Crystal record: Ca2Mn2SiGe3 (Immm)

The starting structure is that of CaPtGe2 (Immm), with Pt replaced by Mn, and the Ge on one of its sites replaced by Si.

Method
VASP relaxed the atoms and the lattice in PBE, with PBE PAW potentials (Si, Ca_pv, Mn_pv, Ge_d), a 520 eV cutoff, Gaussian smearing of 0.1 eV and 6×6×6 k-points along the computed cell's own vectors. The spins are collinear and spin–orbit coupling is left out, so no moment has an orbital part. An atom's moment is the part within a sphere round it, so the atoms' moments needn't add up to the cell's. In a test, such moments on V to Ni lay typically 0.2 to 0.4 μB from measured ordered moments. In a test, a search of spin orders like the one below ended with antiparallel spins for three in four known antiferromagnets, and with parallel ones for seven in eight ferromagnets.

Computing times, on virtual CPUs of a shared Intel Xeon server
Method | k-points | Work | Runs | Total CPU time
PBE (VASP) | 6×6×6 | 1 cell of 16 atoms, relaxed | 5 | 7 h
A total includes any relaxation, mostly from another method's geometry, and further runs for band edges, spin states, other properties or references, whose cells and meshes can differ.

The PBE formation energy is against the pure elements, each relaxed by the same method, and has no fitted corrections. In a test on known compounds, such values lay typically 0.05 eV per atom from measured enthalpies, and over 0.18 in one case of ten. It doesn't show whether the crystal is stable against other compounds.

Results
Net spin moment of the 16-atom cell: PBE gives 11.88 μB
Formation energy: PBE gives −0.277 eV/atom
Volume: PBE gives 19.67 Å³ per atom

In PBE the state given has parallel spins, and no gap or one of under 0.1 eV. Its spins started with sizes of 4 μB on Mn. The crystal was first relaxed from a start with parallel spins, and two other patterns of signs were then tried at that geometry. The first state is the one given. The nearest other had antiparallel spins that cancel, and lay 61 meV per atom of Mn above it. An order that wasn't tried may lie lower. The relaxation kept the symmetry of the atoms and their starting spins. Any distortions of under 0.02 Å were then averaged out.

Structure
The crystal is orthorhombic, Immm (No. 71), with a = 4.507 Å, b = 8.917 Å, c = 15.662 Å. These and the sites are of the conventional cell, and the computed one has 16 atoms.

Element | Site | Position | Spin moment in PBE (μB)
Si | 4i | 0, 0, 0.4235 | −0.06
Ca | 4g | 0, 0.2773, 0 | 0.02
Ca | 4j | 0, 1/2, 0.2044 | 0.00
Mn | 8l | 0, 0.2436, 0.3433 | 2.91
Ge | 4j | 1/2, 0, 0.0905 | −0.05
Ge | 8l | 0, 0.1529, 0.1865 | −0.08